Na4In2PSb (Amm2)

Na4In2PSb was modelled from Na4Ag2PSb (Amm2) by replacing Ag by In.

Method
Our DFT code relaxed the cell in r2SCAN, with our DFT code's soft PAW datasets, plane waves to 500 eV, Gaussian smearing of 0.1 eV. A copy was also relaxed with PBEsol (our DFT code) and the machine-learned potential PET-OMat-S.

Computing times, on virtual CPUs of a shared AMD EPYC server
Method | k-points | One run
r2SCAN (our DFT code) | 7×7×7 | 2 min on 1 CPU
PBEsol (our DFT code) | 7×7×7 | 75 s on 1 CPU
MS1 (VASP) | 7×7×7 | not given
r2SCAN+SOC (our DFT code) | 7×7×7 | 4.8 min on 2 CPUs
HSE06 (VASP) | 4×4×4 | not given
HSE12s (our DFT code) | 7×7×7 | 2.9 min on 8 CPUs
PET-OMat-S | n/a | under 1 s on 1 CPU
One run is the wall time to compute the 8-atom cell from scratch, at fixed geometry with those k-points, plus any analysis of its bands, orbitals and charges, which differs between methods.

The formation energy's elemental references include orthorhombic P. The density of states is a broadened average over interpolated bands, and can be 20% or more from the value at the Fermi level itself.

Structure
The crystal is orthorhombic (Amm2). Its primitive cell in extended XYZ format, in Å:
8
Lattice="5.6195 0 0 0 4.4932 4.1441 0 -4.4932 4.1441" pbc="T T T"
Na 0 -2.922 4.152
Na 0 2.922 4.152
Na 2.81 1.598 2.466
Na 2.81 -1.598 2.466
P 2.81 0 7.99
In 1.405 0 5.572
In 4.214 0 5.572
Sb 0 0 2.774

Properties
Formation energy (eV/atom): r2SCAN gives −0.243, PBEsol gives −0.145, PET-OMat-S gives −0.177
Volume per atom (Å³): r2SCAN gives 26.16, PBEsol gives 25.69, PET-OMat-S gives 26.33
Density of states at E_F (states/eV per atom): r2SCAN gives 0.49, PBEsol gives 0.50
Highest phonon at Γ (cm⁻¹): r2SCAN gives 215, PBEsol gives 211, PET-OMat-S gives 208

It has no band gap in r2SCAN, and the states at the Fermi level are mainly In p, P p and Sb p. It has none in HSE12s either.

Stability
At 0 K, r2SCAN finds it unstable, with imaginary vibration at the zone centre (down to 28i cm⁻¹).